Nb2VSnSe8 (P3m1)

This crystal was built from W2VSnS8 (P3m1; itself made from SnS2 by substitution) by replacing S by Se, then replacing W by Nb.

How was it computed?
Structure relaxed by rev-vdW-DF2 in the program VASP. Also run on that structure: r2SCAN+rVV10 (VASP).

Computing times, on virtual CPUs of a shared Intel Xeon server
Method | k-points | One run
rev-vdW-DF2 (VASP) | 10×10×1 | not given
r2SCAN+rVV10 (VASP) | 10×10×1 | not given
TM (VASP) | 10×10×1 | not given
PBEsol+DMFT (w2dynamics) | 12×12×2 | 11 min on 16 CPUs
One run is the wall time to compute the 12-atom cell from scratch, at fixed geometry with those k-points, plus any analysis of its bands, orbitals and charges, which differs between methods. DMFT's k-points and times are for primitive cells, which can have fewer atoms, and one run covers its bands and all the iterations of its loop.

The density of states is a broadened average over interpolated bands, and can be 20% or more from the value at the Fermi level itself. The spins were started parallel, and another order may lie lower.

Where are the atoms?
The crystal is trigonal (P3m1). Its primitive cell in POSCAR format:
Nb2VSnSe8
1.0
3.5592 0 0
-1.7796 3.0823 0
0 0 24.8631
Se V Sn Nb
8 1 1 2
Direct
0 0 0.3805
0.6667 0.3333 0.127
0.3333 0.6667 0.9903
0.3333 0.6667 0.249
0 0 0.8696
0.6667 0.3333 0.6321
0.3333 0.6667 0.5004
0.3333 0.6667 0.7507
0.6667 0.3333 0.8105
0 0 0.0587
0.6667 0.3333 0.3148
0 0 0.5664

What does the calculation predict?
Method | Formation energy (eV/atom) | Spin moment per atom (μB) | Volume per atom (Å³) | Density of states within 0.4 eV of E_F (states/eV per atom)
rev-vdW-DF2 | −0.625 | 0.09 | 22.73 | 0.55
r2SCAN+rVV10 | n/a | 0.13 | n/a | 0.47

It has no band gap in rev-vdW-DF2, and the states at the Fermi level are mainly Nb d, V d and Se p. The hybrid HSE06 in the program VASP has no result, as it failed a test of convergence. Dynamical mean-field theory (PBEsol+DMFT in w2dynamics; U = 3 eV and J = 0.48 eV on Nb d; U = 4.9 eV and J = 0.64 eV on V d; a static U of 3 eV on Se p) describes the paramagnet at 600 K. Such results depend on U and J, and some true Mott insulators stay metals. The paramagnet is a metal whose quasiparticles are damped, so its mass enhancement is rough. It has a mass enhancement of 1.7 and unscreened d moments of up to 1.2 μB.